Computed properties of SrCoPdO6 (P-31c)

SrCoPdO6 was derived from SrRhPdO6 (P312) by replacing Rh by Co, then rearranging the Co and Pd atoms into a pattern of space group P-31c.

r2SCAN: meta-GGA DFT (VASP), gave the structure
PBEsol: plane-wave DFT (VASP), relaxed for itself

Computing times, on virtual CPUs of a shared Intel Xeon server
Method | k-points | One run
r2SCAN (VASP) | 8×8×3 | not given
r2SCAN (GPAW) | 8×8×3 | 2.2 h on 8 CPUs
PBEsol (VASP) | 8×8×3 | not given
HSE06 (VASP) | 5×5×2 | not given
One run is the wall time to compute the 18-atom cell from scratch, at fixed geometry with those k-points, plus any analysis of its bands, orbitals and charges, which differs between methods.

The density of states is a broadened average over interpolated bands, and can be 20% or more from the value at the Fermi level itself. Bulk SrCoPdO6 (P-31c order) was computed with parallel spins. At its relaxed geometry under PBEsol, one antiparallel start ends about 15 meV per magnetic atom higher, and no other order was tried.

Method | Formation energy (eV/atom) | Spin moment per atom (μB) | Volume per atom (Å³) | Density of states within 0.4 eV of E_F (states/eV per atom)
r2SCAN | −1.204 | 0.33 | 13.05 | 0.46
PBEsol | −1.157 | 0.33 | 12.87 | 0.62

It has no band gap in r2SCAN, and the states at the Fermi level are mainly O p and Co d. PBEsol+DMFT in the program w2dynamics has no result, as it moved more charge than its fixed density allows.

At 0 K, the machine-learned potential CHGNet 0.3.0 finds it unstable, with imaginary vibration at the zone centre (down to 56i cm⁻¹).

The crystal is trigonal (P-31c). Its primitive cell in POSCAR format:
SrCoPdO6
1.0
5.0247 0 0
-2.5123 4.3515 0
0 0 10.747
O Sr Co Pd
12 2 2 2
Direct
0.3971 0.0381 0.3482
0.3778 0.9995 0.8482
0.9901 0.3872 0.3482
0.0287 0.4065 0.8482
0.641 0.6311 0.3482
0.6217 0.6504 0.8482
0.9901 0.6311 0.1518
0.0287 0.6504 0.6518
0.641 0.0381 0.1518
0.6217 0.9995 0.6518
0.3971 0.3872 0.1518
0.3778 0.4065 0.6518
0.0094 0.0188 0
0.0094 0.0188 0.5
0.6761 0.3521 0.25
0.3427 0.6855 0.75
0.6761 0.3521 0.75
0.3427 0.6855 0.25